Ni7Pd (P-6m2)

Ni7Pd was modelled from Ni (P63/mmc) by replacing 12.5% of the Ni by Pd in an ordered pattern.

Structure relaxed by r2SCAN in our DFT code. Also run on that structure: TPSS (VASP). Relaxed separately: PBEsol (our DFT code) and the machine-learned potential PET-OMat-S.

Computing times, on virtual CPUs of a shared AMD EPYC server
Method | k-points | One run
r2SCAN (our DFT code) | 9×8×8 | 2.2 min on 1 CPU
PBEsol (our DFT code) | 9×8×8 | 77 s on 1 CPU
TPSS (VASP) | 9×8×8 | not given
RPA@PBEsol (VASP) | n/a | not given
PET-OMat-S | n/a | under 1 s on 1 CPU
PBEsol+DMFT (w2dynamics) | 12×10×10 | not given
One run is the wall time to compute the 8-atom cell from scratch, at fixed geometry with those k-points, plus any analysis of its bands, orbitals and charges, which differs between methods. The RPA's time for a cell covers about twenty starts of its program, on the primitive cell and several k-meshes, which count as one run. DMFT's k-points and times are for primitive cells, which can have fewer atoms, and one run covers its bands and all the iterations of its loop.

r2SCAN tends to overstate a metal's moments. The density of states is a broadened average over interpolated bands, and can be 20% or more from the value at the Fermi level itself. Bulk Ni7Pd was computed with parallel spins. At its relaxed geometry under PBEsol, one antiparallel start ends about 45 meV per magnetic atom higher, and no other order was tried.

data_Ni7Pd
_symmetry_space_group_name_H-M 'P-6m2'
_symmetry_Int_Tables_number 187
_cell_length_a 4.998
_cell_length_b 4.998
_cell_length_c 4.145
_cell_angle_alpha 90
_cell_angle_beta 90
_cell_angle_gamma 120
loop_
_atom_site_label
_atom_site_fract_x
_atom_site_fract_y
_atom_site_fract_z
Pd1 0 0 0
Ni1 0.0006 0.5003 0
Ni2 0.171 0.342 0.5
Ni3 0.6667 0.3333 0.5

Property | r2SCAN | PBEsol | PET-OMat-S | TPSS
Formation energy (eV/atom) | 0.079 | 0.062 | 0.053 | n/a
Spin moment per atom (μB) | 0.72 | 0.59 | n/a | 0.58
Volume per atom (Å³) | 11.21 | 11.01 | 11.45 | n/a
Bulk modulus (GPa) | n/a | 223 | 195 | n/a
Density of states within 0.4 eV of E_F (states/eV per atom) | 1.36 | 1.65 | n/a | 1.64
Shear modulus (GPa) | n/a | 80 | 68 | n/a
Debye temperature from elasticity (K) | n/a | 430 | 400 | n/a

It has no band gap in r2SCAN, and the states at the Fermi level are mainly Ni d. Dynamical mean-field theory (PBEsol+DMFT in w2dynamics; U = 8.5 eV and J = 0.93 eV on Ni d; U = 5.1 eV and J = 0.7 eV on Pd d) describes the paramagnet at 600 K. Such results depend on U and J. The paramagnet is a Fermi liquid. It has a mass enhancement of 2.5 and no large unscreened d moment.

At 0 K, r2SCAN finds no imaginary vibration at the zone centre. In r2SCAN it is unstable against its elements. The RPA's numerical error is about 5 meV per atom in a crystal with a clear gap and 15 in one without (40 in a magnetic metal), or at times three times that, so it doesn't resolve smaller differences. Its formation energies count from magnetic elements whose own energies can be 0.1 to 0.2 eV per atom off. In RPA@PBEsol (VASP), at the r2SCAN geometry and so with some strain energy, this crystal's formation energy from the elements is 0.021 eV/atom, and its energy of mixing from Ni and Pd in the P63/mmc structure is −25.2 meV/atom.